Hexagonal Nb3Co3GeSi2 from first principles

The starting structure is that of TaMnSi (Ima2), with Mn replaced by Co, the Si on one of its sites replaced by Ge, and Ta replaced by Nb.

VASP relaxed the atoms and the lattice in PBE, with PBE PAW potentials (Si, Co, Ge_d, Nb_pv), a 520 eV cutoff, Gaussian smearing of 0.1 eV and 5×5×5 k-points along the computed cell's own vectors. The spins are collinear and spin–orbit coupling is left out, so no moment has an orbital part. An atom's moment is the part within a sphere round it, so the atoms' moments needn't add up to the cell's. In a test, a search of spin orders like the one below ended with antiparallel spins for three in four known antiferromagnets, and with parallel ones for seven in eight ferromagnets.

Computing times, on virtual CPUs of a shared Intel Xeon server
Method | k-points | Work | Runs | Total CPU time
PBE (VASP) | 5×5×5 | 1 cell of 18 atoms, relaxed | 6 | 4.3 h
A total includes any relaxation, mostly from another method's geometry, and further runs for band edges, spin states, other properties or references, whose cells and meshes can differ.

The PBE formation energy is against the pure elements, each relaxed by the same method, and has no fitted corrections. In a test on known compounds, such values lay typically 0.05 eV per atom from measured enthalpies, and over 0.18 in one case of ten. It doesn't show whether the crystal is stable against other compounds.

The crystal is hexagonal (P-62m). Its 18-atom cell in extended XYZ format, in Å:
18
Lattice="-3.6885 5.4102 3.1236 3.6885 -5.4102 3.1236 3.6885 5.4102 -3.1236" pbc="T T T"
Si 3.689 1.803 0.02
Si 0 3.607 3.144
Si 0 1.803 0.02
Si 0 9.017 0.02
Co 3.689 4.035 -0.774
Co 0 1.376 2.349
Co 3.689 -1.376 2.349
Co 3.689 1.376 2.349
Co 0 5.41 1.609
Co 0 0 4.732
Ge 1.844 5.41 0.02
Ge 1.844 0 3.144
Nb 1.844 7.691 1.337
Nb 1.844 -2.281 4.46
Nb 1.844 3.13 1.337
Nb 1.844 2.281 4.46
Nb 5.533 0 0.51
Nb 1.844 0 0.51

Spin moments in μB, in the same order of atoms:
PBE: 0.00 0.00 0.00 0.00 0.00 0.00 0.00 0.00 0.00 0.00 0.00 0.00 0.00 0.00 0.00 0.00 0.00 0.00

Property | Method and value
Net spin moment of the 18-atom cell | PBE gives 0.01 μB
Formation energy | PBE gives −0.544 eV/atom
Volume | PBE gives 13.85 Å³ per atom

In PBE the state given has no atom with a moment of 0.1 μB or more, and no gap or one of under 0.1 eV. Its spins started with sizes of 2.5 μB on Co. The crystal was first relaxed from a start with parallel spins, and two other patterns of signs were then tried at that geometry. The first state is the one given. The nearest other had antiparallel spins that cancel, and lay within 1 meV per atom of Co of it, above or below. So small a difference leaves the true order open. The relaxation kept the symmetry of the atoms and their starting spins. Any distortions of under 0.02 Å were then averaged out. The crystal started in the space group Ima2 and ended in P-62m.